Trigonal Ti2CO from first principles

Ti2CO was derived from Ti2CN (P-3m1; itself made from TiN by substitution) by replacing N by O.

The geometry is from r2SCAN (our DFT code, 500 eV cutoff) under symmetry constraints. Single-point runs followed with the hybrid HSE06 (our DFT code). Values from PBEsol (our DFT code) follow a separate relaxation.

Computing times, on virtual CPUs of a shared AMD EPYC server
Method | k-points | One run
r2SCAN (our DFT code) | 12×12×2 | 41 s on 1 CPU
PBEsol (our DFT code) | 12×12×2 | 26 s on 1 CPU
SCAN (VASP) | 12×12×2 | not given
SCAN+rVV10 (VASP) | 12×12×2 | not given
HSE06 (our DFT code) | 11×11×2 | 34 s on 4 CPUs
PBEsol+DMFT (w2dynamics) | 12×12×2 | not given
One run is the wall time to compute the 12-atom cell from scratch, at fixed geometry with those k-points, plus any analysis of its bands, orbitals and charges, which differs between methods. DMFT's k-points and times are for primitive cells, which can have fewer atoms, and one run covers its bands and all the iterations of its loop.

A machine-learned potential finds that this structure, once disturbed, distorts and gains at least 15 meV per atom. The formation energy's elemental references include diamond-cubic C. HSE06 tends to make a metal's bands too wide and its moments too large, so a GGA is often nearer to measurement. The density of states is a broadened average over interpolated bands, and can be 20% or more from the value at the Fermi level itself.

{"space_group": "P-3m1 (No. 164)", "abc_angstrom": [3.064, 3.064, 14.741], "angles": [90, 90, 120], "sites": [["C", "2d", 0.3333, 0.6667, 0.1721], ["C", "1a", 0, 0, 0], ["O", "2d", 0.6667, 0.3333, 0.3404], ["O", "1b", 0, 0, 0.5], ["Ti", "2d", 0.3333, 0.6667, 0.4256], ["Ti", "2c", 0, 0, 0.2442], ["Ti", "2d", 0.6667, 0.3333, 0.0815]]}

Formation energy (eV/atom): r2SCAN gives −1.849, PBEsol gives −1.754
Volume per atom (Å³): r2SCAN gives 9.99, PBEsol gives 9.75
Bulk modulus (GPa): PBEsol gives 235
Density of states within 0.4 eV of E_F (states/eV per atom): r2SCAN gives 0.49, HSE06 gives 0.39, PBEsol gives 0.48

It has no band gap in r2SCAN, and the states at the Fermi level are mainly Ti d. It has none in HSE06 either. Dynamical mean-field theory (PBEsol+DMFT in w2dynamics; U = 4.6 eV and J = 0.57 eV on Ti d; a static U of 8 eV on O p) describes the paramagnet at 600 K. Such results depend on U and J, and some true Mott insulators stay metals. The paramagnet is a Fermi liquid. It has a mass enhancement of 1.3 and no large unscreened d moment.

A sample of this composition has been made, with a cell that fits Fm-3m (Miller et al., 2016).

At 0 K, PBEsol finds no imaginary vibration at the zone centre, though the machine-learned potential SevenNet-0 finds it unstable, with imaginary vibration in a supercell of 48 atoms (down to 183i cm⁻¹).